Relaxed structures: YCoRuGe2

In YCoRuGe2, every Ru atom was replaced by Fe or Os. Each began in the structure of YCoRuGe2, and the atoms and the lattice relaxed within its symmetry.

YCoRuGe2 (I-4m2), relaxed in r2SCAN (VASP):
{"group": "I-4m2", "cell": {"a": 4.075, "c": 10.024}, "sites": [["Co", "2c", 0, 0.5, 0.25], ["Ge", "4e", 0, 0, 0.3718], ["Ru", "2d", 0, 0.5, 0.75], ["Y", "2a", 0, 0, 0]]}

YCoRuGe2 (I-4m2), relaxed in AM05 (VASP):
{"group": "I-4m2", "cell": {"a": 4.041, "c": 10.013}, "sites": [["Co", "2c", 0, 0.5, 0.25], ["Ge", "4e", 0, 0, 0.3727], ["Ru", "2d", 0, 0.5, 0.75], ["Y", "2a", 0, 0, 0]]}

YCoRuGe2 (I-4m2), relaxed in OFR2 (VASP):
{"group": "I-4m2", "cell": {"a": 4.051, "c": 9.994}, "sites": [["Co", "2c", 0, 0.5, 0.25], ["Ge", "4e", 0, 0, 0.3728], ["Ru", "2d", 0, 0.5, 0.75], ["Y", "2a", 0, 0, 0]]}

YCoFeGe2 (I-4m2), relaxed in PBEsol (GPAW):
{"group": "I-4m2", "cell": {"a": 3.955, "c": 9.865}, "sites": [["Co", "2c", 0, 0.5, 0.25], ["Fe", "2d", 0, 0.5, 0.75], ["Ge", "4e", 0, 0, 0.3699], ["Y", "2a", 0, 0, 0]]}

YCoFeGe2 (I-4m2), relaxed in AM05 (VASP):
{"group": "I-4m2", "cell": {"a": 3.95, "c": 9.854}, "sites": [["Co", "2c", 0, 0.5, 0.25], ["Fe", "2d", 0, 0.5, 0.75], ["Ge", "4e", 0, 0, 0.3692], ["Y", "2a", 0, 0, 0]]}

YCoFeGe2 (I-4m2), relaxed in OFR2 (VASP):
{"group": "I-4m2", "cell": {"a": 3.959, "c": 9.837}, "sites": [["Co", "2c", 0, 0.5, 0.25], ["Fe", "2d", 0, 0.5, 0.75], ["Ge", "4e", 0, 0, 0.369], ["Y", "2a", 0, 0, 0]]}

YCoOsGe2 (I-4m2), relaxed in PBEsol (GPAW):
{"group": "I-4m2", "cell": {"a": 4.054, "c": 10.045}, "sites": [["Co", "2c", 0, 0.5, 0.25], ["Ge", "4e", 0, 0, 0.3743], ["Os", "2d", 0, 0.5, 0.75], ["Y", "2a", 0, 0, 0]]}

YCoOsGe2 (I-4m2), relaxed in AM05 (VASP):
{"group": "I-4m2", "cell": {"a": 4.053, "c": 10.05}, "sites": [["Co", "2c", 0, 0.5, 0.25], ["Ge", "4e", 0, 0, 0.3741], ["Os", "2d", 0, 0.5, 0.75], ["Y", "2a", 0, 0, 0]]}

YCoOsGe2 (I-4m2), relaxed in OFR2 (VASP):
{"group": "I-4m2", "cell": {"a": 4.064, "c": 10.022}, "sites": [["Co", "2c", 0, 0.5, 0.25], ["Ge", "4e", 0, 0, 0.374], ["Os", "2d", 0, 0.5, 0.75], ["Y", "2a", 0, 0, 0]]}
